Monoclinic Zn2Cd2SeS2Te from first principles

Zn2Cd2SeS2Te was modelled from Zn4S3Te (Cm; itself made from ZnS by substitution) by replacing 33.3% of the S by Se in an ordered pattern, then replacing 50% of the Zn by Cd in an ordered pattern.

Method
The geometry is from HSE06 (our DFT code, 420 eV cutoff) under symmetry constraints. Values from r2SCAN (our DFT code) and the machine-learned potential PET-OMat-S follow a separate relaxation.

Computing times, on virtual CPUs of a shared Intel Xeon server
Method | k-points | One run
HSE06 (our DFT code) | 4×3×4 | 4.2 min on 2 CPUs
r2SCAN (our DFT code) | 7×5×7 | 3.5 min on 4 CPUs
r2SCAN+D3(BJ)-ATM (our DFT code) | 7×5×7 | 2.6 min on 2 CPUs
HISS (our DFT code) | 4×3×4 | 3.5 min on 2 CPUs
PET-OMat-S | n/a | under 1 s on 1 CPU
One run is the wall time to compute the 8-atom cell from scratch, at fixed geometry with those k-points, plus any analysis of its bands, orbitals and charges, which differs between methods. Semilocal runs correct the energies, forces and stresses of HSE06 (our DFT code) and HISS (our DFT code) for a coarse k-mesh, and a single run's time leaves them out.

Spin-orbit coupling is left out of the properties listed below, though the crystal holds Te. The formation energy's elemental references include the S8 molecule. The HSE06 k-mesh is coarse, which can put its gap about 0.05 eV off.

Properties
Band gap (eV): HSE06 gives 1.46, r2SCAN gives 0.99
Formation energy (eV/atom): HSE06 gives −0.750, r2SCAN gives −0.749, PET-OMat-S gives −0.607
Volume per atom (Å³): HSE06 gives 25.70, r2SCAN gives 25.43, PET-OMat-S gives 26.30
Bulk modulus (GPa): PET-OMat-S gives 50

In HSE06 the gap is direct. SOGGA typically makes a semiconductor's gap 1.2 eV too narrow. SOGGA in the program VASP disagrees on the band gap, giving 0.44 eV. Local-orbital LDA in the program SIESTA disagrees on the band gap, giving 0.46 eV.

Stability
At 0 K, HSE06 finds no imaginary vibration at the zone centre. Its HSE06 energy of mixing from Zn4SeS2Te and Cd4SeS2Te in the Cm structure is +3 meV/atom.

Structure
The crystal is monoclinic (Cm). Its primitive cell in extended XYZ format, in Å:
8
Lattice="0 4.163 0 3.3651 0 -6.3997 -4.3642 -2.0815 -6.3756" pbc="T T T"
Se -0.046 0 -5.363
S -2.629 2.082 -8.05
S -0.689 0 -11.396
Cd -2.011 2.082 -10.583
Cd -0.371 2.082 -6.906
Zn -3.696 0 -7.373
Zn -1.975 0 -3.871
Te 1.715 2.082 -8.722